Relaxed structures: PtTe2

In a sheet of PtTe2, a fraction x of the Te atoms was replaced by S. Every composition used one cell of 12 atoms with 8 of these sites, and the atoms and the in-plane lattice relaxed.

A sheet of Pt4Te5S3, relaxed in PBE (VASP):
12
Lattice="3.835 -6.6424 0 3.8153 6.631 0 0 0 15.6331" pbc="T T F"
Te 5.758 1.097 6.276
Te 3.829 4.438 6.276
S 1.893 1.093 6.605
S 3.812 -2.227 6.779
Pt 0.053 0.031 7.786
Pt 3.783 0.021 7.792
Pt 1.91 3.266 7.792
Pt 5.73 3.308 7.809
S 3.826 2.209 8.821
Te 5.762 -1.102 9.172
Te 3.818 -4.447 9.345
Te 1.893 -1.112 9.345

A sheet of PtTeS, relaxed in PBE (VASP):
12
Lattice="3.7691 -6.5283 0 3.747 6.5155 0 0 0 15.5856" pbc="T T F"
Te 5.655 1.089 6.207
Te 3.77 4.353 6.207
S 3.74 -2.193 6.724
S 1.855 1.071 6.724
Pt 1.885 -3.264 7.793
Pt 0 0 7.793
Pt 3.758 -0.006 7.793
Pt 1.873 3.258 7.793
S 5.661 -1.084 8.861
S 3.776 2.18 8.861
Te 3.746 -4.366 9.378
Te 1.861 -1.101 9.378

A sheet of Pt2TeS3, relaxed in PBE (VASP):
12
Lattice="3.6558 -6.332 0 3.6558 6.332 0 0 0 15.4906" pbc="T T F"
Te 5.484 1.055 6.071
S 3.637 -2.1 6.592
S 1.828 1.033 6.592
S 3.675 4.232 6.592
Pt 1.828 -3.166 7.745
Pt 0 0 7.745
Pt 3.656 0 7.745
Pt 1.828 3.166 7.745
S 3.637 -4.232 8.899
S 5.484 -1.033 8.899
S 3.675 2.1 8.899
Te 1.828 -1.055 9.419
